Relaxed structures: NbRhCo2

One point defect at a time was put into NbRhCo2: Rh vacancy; Nb-on-Rh antisite. The perfect cell has 32 atoms. Its lattice was held, and the atoms relaxed.

NbRhCo2 (P4/mmm), relaxed in r2SCAN:
{"group": "P4/mmm", "cell": {"a": 3.716, "c": 3.669}, "sites": [["Co", "2e", 0, 0.5, 0.5], ["Nb", "1a", 0, 0, 0], ["Rh", "1c", 0.5, 0.5, 0]]}

NbRhCo2 (P4/mmm), relaxed in r2SCAN+SOC:
{"group": "P4/mmm", "cell": {"a": 3.717, "c": 3.669}, "sites": [["Co", "2e", 0, 0.5, 0.5], ["Nb", "1a", 0, 0, 0], ["Rh", "1c", 0.5, 0.5, 0]]}

A neutral Rh vacancy in NbRhCo2 (P4/mmm), 32-atom cell, relaxed in r2SCAN:
{"group": "I4/mmm", "cell": {"a": 7.433, "c": 14.677}, "sites": [["Co", "16n", 0, 0.2477, 0.375], ["Co", "16n", 0, 0.2496, 0.1242], ["Nb", "8f", 0.25, 0.25, 0.25], ["Nb", "8h", 0.2406, 0.2406, 0.5], ["Rh", "2a", 0, 0, 0], ["Rh", "4c", 0, 0.5, 0], ["Rh", "4d", 0, 0.5, 0.25], ["Rh", "4e", 0, 0, 0.2509]]}

A neutral Rh vacancy in NbRhCo2 (P4/mmm), 32-atom cell, relaxed in PBEsol:
{"group": "I4/mmm", "cell": {"a": 7.405, "c": 14.582}, "sites": [["Co", "16n", 0, 0.2473, 0.3749], ["Co", "16n", 0, 0.2495, 0.1239], ["Nb", "8f", 0.25, 0.25, 0.25], ["Nb", "8h", 0.2403, 0.2403, 0.5], ["Rh", "2a", 0, 0, 0], ["Rh", "4c", 0, 0.5, 0], ["Rh", "4d", 0, 0.5, 0.25], ["Rh", "4e", 0, 0, 0.2506]]}

A neutral Rh vacancy in NbRhCo2 (P4/mmm), 32-atom cell, relaxed in r2SCAN+SOC:
{"group": "I4/mmm", "cell": {"a": 7.434, "c": 14.677}, "sites": [["Co", "16n", 0, 0.2477, 0.125], ["Co", "16n", 0, 0.2496, 0.3758], ["Nb", "8f", 0.25, 0.25, 0.25], ["Nb", "8h", 0.2406, 0.2406, 0], ["Rh", "2b", 0, 0, 0.5], ["Rh", "4c", 0, 0.5, 0], ["Rh", "4d", 0, 0.5, 0.25], ["Rh", "4e", 0, 0, 0.2491]]}

A neutral Nb-on-Rh antisite in NbRhCo2 (P4/mmm), 32-atom cell, relaxed in r2SCAN:
{"group": "I4/mmm", "cell": {"a": 7.433, "c": 14.677}, "sites": [["Co", "16n", 0, 0.2496, 0.1263], ["Co", "16n", 0, 0.2539, 0.3756], ["Nb", "2b", 0, 0, 0.5], ["Nb", "8f", 0.25, 0.25, 0.25], ["Nb", "8h", 0.2435, 0.2435, 0], ["Rh", "2a", 0, 0, 0], ["Rh", "4c", 0, 0.5, 0], ["Rh", "4d", 0, 0.5, 0.25], ["Rh", "4e", 0, 0, 0.2522]]}

A neutral Nb-on-Rh antisite in NbRhCo2 (P4/mmm), 32-atom cell, relaxed in PBEsol:
{"group": "I4/mmm", "cell": {"a": 7.405, "c": 14.582}, "sites": [["Co", "16n", 0, 0.2496, 0.1262], ["Co", "16n", 0, 0.2535, 0.3757], ["Nb", "2b", 0, 0, 0.5], ["Nb", "8f", 0.25, 0.25, 0.25], ["Nb", "8h", 0.2433, 0.2433, 0], ["Rh", "2a", 0, 0, 0], ["Rh", "4c", 0, 0.5, 0], ["Rh", "4d", 0, 0.5, 0.25], ["Rh", "4e", 0, 0, 0.2523]]}

A neutral Nb-on-Rh antisite in NbRhCo2 (P4/mmm), 32-atom cell, relaxed in r2SCAN+SOC:
{"group": "I4/mmm", "cell": {"a": 7.434, "c": 14.677}, "sites": [["Co", "16n", 0, 0.2496, 0.3737], ["Co", "16n", 0, 0.2539, 0.1244], ["Nb", "2a", 0, 0, 0], ["Nb", "8f", 0.25, 0.25, 0.25], ["Nb", "8h", 0.2434, 0.2434, 0.5], ["Rh", "2b", 0, 0, 0.5], ["Rh", "4c", 0, 0.5, 0], ["Rh", "4d", 0, 0.5, 0.25], ["Rh", "4e", 0, 0, 0.2478]]}
